Relaxed structures: MnCo

Films of MnCo with (100) faces were cut to different thicknesses. Each has the bulk's composition, and bare surfaces. Indices refer to the conventional cell of the ordered crystal (Pmma). On the hexagonal axes of the simpler crystal in which Mn and Co aren't told apart, (100) is of the type {0001}. The in-plane lattice was held at the bulk's, and all atoms relaxed.

The (100) surface of MnCo (Pmma), 5.8 Å film, spin-polarized, relaxed in PBEsol (doubtful):
6
Lattice="2.4125 0 0 0 4.2692 0 0 0 16.8816" pbc="T T F"
Co 1.206 1.418 6.539
Mn 0 3.574 6.502
Mn 0 0.712 8.441
Co 1.206 2.849 8.441
Co 1.206 1.418 10.343
Mn 0 3.574 10.38

The (100) surface of MnCo (Pmma), 5.8 Å film, spin-polarized, relaxed in r2SCAN (doubtful):
6
Lattice="2.4125 0 0 0 4.2869 0 0 0 16.8816" pbc="T T F"
Mn 0 3.663 5.948
Co 1.206 1.534 6.43
Mn 0 0.513 8.441
Co 1.206 2.695 8.441
Co 1.206 1.534 10.451
Mn 0 3.663 10.934

The (100) surface of MnCo (Pmma), 7.8 Å film, relaxed in PBEsol:
8
Lattice="2.4125 0 0 0 4.2692 0 0 0 18.8224" pbc="T T F"
Co 1.206 1.391 6.536
Mn 0 3.585 6.56
Mn 0 0.701 8.391
Co 1.206 2.843 8.45
Co 1.206 1.426 10.372
Mn 0 3.569 10.431
Mn 0 0.684 12.262
Co 1.206 2.878 12.287

The (100) surface of MnCo (Pmma), 7.8 Å film, relaxed in r2SCAN:
8
Lattice="2.4125 0 0 0 4.2869 0 0 0 18.8224" pbc="T T F"
Co 1.206 1.406 6.529
Mn 0 3.603 6.562
Mn 0 0.696 8.391
Co 1.206 2.847 8.443
Co 1.206 1.44 10.379
Mn 0 3.591 10.432
Mn 0 0.684 12.26
Co 1.206 2.881 12.294

The (100) surface of MnCo (Pmma), 9.7 Å film, relaxed in PBEsol:
10
Lattice="2.4125 0 0 0 4.2692 0 0 0 20.7632" pbc="T T F"
Co 1.206 1.403 6.54
Mn 0 3.606 6.563
Mn 0 0.698 8.408
Co 1.206 2.835 8.444
Co 1.206 1.428 10.382
Mn 0 3.571 10.382
Co 1.206 2.835 12.319
Mn 0 0.698 12.356
Co 1.206 1.403 14.223
Mn 0 3.606 14.2

The (100) surface of MnCo (Pmma), 9.7 Å film, relaxed in r2SCAN:
10
Lattice="2.4125 0 0 0 4.2869 0 0 0 20.7632" pbc="T T F"
Co 1.206 1.414 6.529
Mn 0 3.621 6.562
Mn 0 0.696 8.406
Co 1.206 2.84 8.435
Co 1.206 1.441 10.382
Mn 0 3.593 10.382
Co 1.206 2.84 12.328
Mn 0 0.696 12.357
Co 1.206 1.414 14.234
Mn 0 3.621 14.201

The (100) surface of MnCo (Pmma), 11.6 Å film, relaxed in PBEsol:
12
Lattice="2.4125 0 0 0 4.2692 0 0 0 22.7039" pbc="T T F"
Co 1.206 1.384 6.54
Mn 0 3.583 6.556
Mn 0 0.687 8.406
Co 1.206 2.825 8.443
Co 1.206 1.427 10.376
Mn 0 3.562 10.388
Mn 0 0.707 12.316
Co 1.206 2.842 12.328
Co 1.206 1.445 14.261
Mn 0 3.583 14.298
Mn 0 0.686 16.148
Co 1.206 2.885 16.164

The (100) surface of MnCo (Pmma), 11.6 Å film, relaxed in r2SCAN:
12
Lattice="2.4125 0 0 0 4.2869 0 0 0 22.7039" pbc="T T F"
Co 1.206 1.391 6.527
Mn 0 3.594 6.556
Mn 0 0.681 8.406
Co 1.206 2.826 8.431
Co 1.206 1.44 10.375
Mn 0 3.583 10.382
Mn 0 0.704 12.322
Co 1.206 2.847 12.329
Co 1.206 1.461 14.273
Mn 0 3.606 14.298
Mn 0 0.693 16.148
Co 1.206 2.896 16.177
